Relaxed structures: Ga6Al2TeSe7

Hydrostatic pressure was applied to Ga6Al2TeSe7. The atoms and the lattice relaxed at each pressure.

Ga6Al2TeSe7 (P3m1), at 2 GPa, relaxed in r2SCAN+D3(BJ) (VASP):
{"group": "P3m1", "cell": {"a": 3.751, "c": 31.381}, "sites": [["Al", "1a", 0, 0, 0.4578], ["Al", "1b", "1/3", "2/3", 0.2092], ["Ga", "1a", 0, 0, 0.0407], ["Ga", "1a", 0, 0, 0.5362], ["Ga", "1a", 0, 0, 0.9639], ["Ga", "1b", "1/3", "2/3", 0.2876], ["Ga", "1c", "2/3", "1/3", 0.7187], ["Ga", "1c", "2/3", "1/3", 0.7951], ["Se", "1a", 0, 0, 0.174], ["Se", "1a", 0, 0, 0.3246], ["Se", "1a", 0, 0, 0.8318], ["Se", "1b", "1/3", "2/3", 0.4225], ["Se", "1b", "1/3", "2/3", 0.5732], ["Se", "1c", "2/3", "1/3", 0.0773], ["Se", "1c", "2/3", "1/3", 0.9277], ["Te", "1a", 0, 0, 0.6746]]}

Ga6Al2TeSe7 (P3m1), at 2 GPa, relaxed in PBE+D3(BJ) (GPAW):
{"group": "P3m1", "cell": {"a": 3.761, "c": 31.183}, "sites": [["Al", "1a", 0, 0, 0.4575], ["Al", "1b", "1/3", "2/3", 0.2091], ["Ga", "1a", 0, 0, "1/24"], ["Ga", "1a", 0, 0, 0.5368], ["Ga", "1a", 0, 0, 0.9638], ["Ga", "1b", "1/3", "2/3", 0.2885], ["Ga", "1c", "2/3", "1/3", 0.717], ["Ga", "1c", "2/3", "1/3", 0.7946], ["Se", "1a", 0, 0, 0.1728], ["Se", "1a", 0, 0, 0.3267], ["Se", "1a", 0, 0, 0.8326], ["Se", "1b", "1/3", "2/3", 0.4212], ["Se", "1b", "1/3", "2/3", 0.5751], ["Se", "1c", "2/3", "1/3", 0.0797], ["Se", "1c", "2/3", "1/3", 0.9261], ["Te", "1a", 0, 0, 0.6718]]}

Ga6Al2TeSe7 (P3m1), at 4 GPa, relaxed in r2SCAN+D3(BJ) (VASP):
{"group": "P3m1", "cell": {"a": 3.715, "c": 30.766}, "sites": [["Al", "1a", 0, 0, 0.4572], ["Al", "1b", "1/3", "2/3", 0.2091], ["Ga", "1a", 0, 0, 0.0414], ["Ga", "1a", 0, 0, 0.5366], ["Ga", "1a", 0, 0, 0.9637], ["Ga", "1b", "1/3", "2/3", 0.2885], ["Ga", "1c", "2/3", "1/3", 0.7177], ["Ga", "1c", "2/3", "1/3", 0.7951], ["Se", "1a", 0, 0, 0.173], ["Se", "1a", 0, 0, 0.3263], ["Se", "1a", 0, 0, 0.8326], ["Se", "1b", "1/3", "2/3", 0.4212], ["Se", "1b", "1/3", "2/3", 0.5745], ["Se", "1c", "2/3", "1/3", 0.079], ["Se", "1c", "2/3", "1/3", 0.9265], ["Te", "1a", 0, 0, 0.6726]]}

Ga6Al2TeSe7 (P3m1), at 4 GPa, relaxed in PBE+D3(BJ) (GPAW):
{"group": "P3m1", "cell": {"a": 3.721, "c": 30.62}, "sites": [["Al", "1a", 0, 0, 0.4569], ["Al", "1b", "1/3", "2/3", 0.2086], ["Ga", "1a", 0, 0, 0.0422], ["Ga", "1a", 0, 0, 0.5371], ["Ga", "1a", 0, 0, 0.9635], ["Ga", "1b", "1/3", "2/3", 0.2888], ["Ga", "1c", "2/3", "1/3", 0.7167], ["Ga", "1c", "2/3", "1/3", 0.7951], ["Se", "1a", 0, 0, 0.1715], ["Se", "1a", 0, 0, 0.3279], ["Se", "1a", 0, 0, 0.834], ["Se", "1b", "1/3", "2/3", 0.4198], ["Se", "1b", "1/3", "2/3", 0.5764], ["Se", "1c", "2/3", "1/3", 0.0811], ["Se", "1c", "2/3", "1/3", 0.9249], ["Te", "1a", 0, 0, 0.6704]]}

Ga6Al2TeSe7 (P3m1), at 8 GPa, relaxed in r2SCAN+D3(BJ) (VASP):
{"group": "P3m1", "cell": {"a": 3.652, "c": 30.01}, "sites": [["Al", "1a", 0, 0, 0.4566], ["Al", "1b", "1/3", "2/3", 0.2083], ["Ga", "1a", 0, 0, 0.0422], ["Ga", "1a", 0, 0, 0.5368], ["Ga", "1a", 0, 0, 0.9636], ["Ga", "1b", "1/3", "2/3", 0.2885], ["Ga", "1c", "2/3", "1/3", 0.7176], ["Ga", "1c", "2/3", "1/3", 0.7958], ["Se", "1a", 0, 0, 0.1711], ["Se", "1a", 0, 0, 0.3276], ["Se", "1a", 0, 0, 0.8346], ["Se", "1b", "1/3", "2/3", 0.4193], ["Se", "1b", "1/3", "2/3", 0.576], ["Se", "1c", "2/3", "1/3", 0.0809], ["Se", "1c", "2/3", "1/3", 0.9252], ["Te", "1a", 0, 0, 0.671]]}

Ga6Al2TeSe7 (P3m1), at 8 GPa, relaxed in PBE+D3(BJ) (GPAW):
{"group": "P3m1", "cell": {"a": 3.648, "c": 29.966}, "sites": [["Al", "1a", 0, 0, 0.4562], ["Al", "1b", "1/3", "2/3", 0.2082], ["Ga", "1a", 0, 0, 0.0428], ["Ga", "1a", 0, 0, 0.537], ["Ga", "1a", 0, 0, 0.9635], ["Ga", "1b", "1/3", "2/3", 0.289], ["Ga", "1c", "2/3", "1/3", 0.7167], ["Ga", "1c", "2/3", "1/3", 0.7957], ["Se", "1a", 0, 0, 0.1698], ["Se", "1a", 0, 0, 0.3295], ["Se", "1a", 0, 0, 0.836], ["Se", "1b", "1/3", "2/3", 0.4179], ["Se", "1b", "1/3", "2/3", 0.5779], ["Se", "1c", "2/3", "1/3", 0.083], ["Se", "1c", "2/3", "1/3", 0.9234], ["Te", "1a", 0, 0, 0.6684]]}
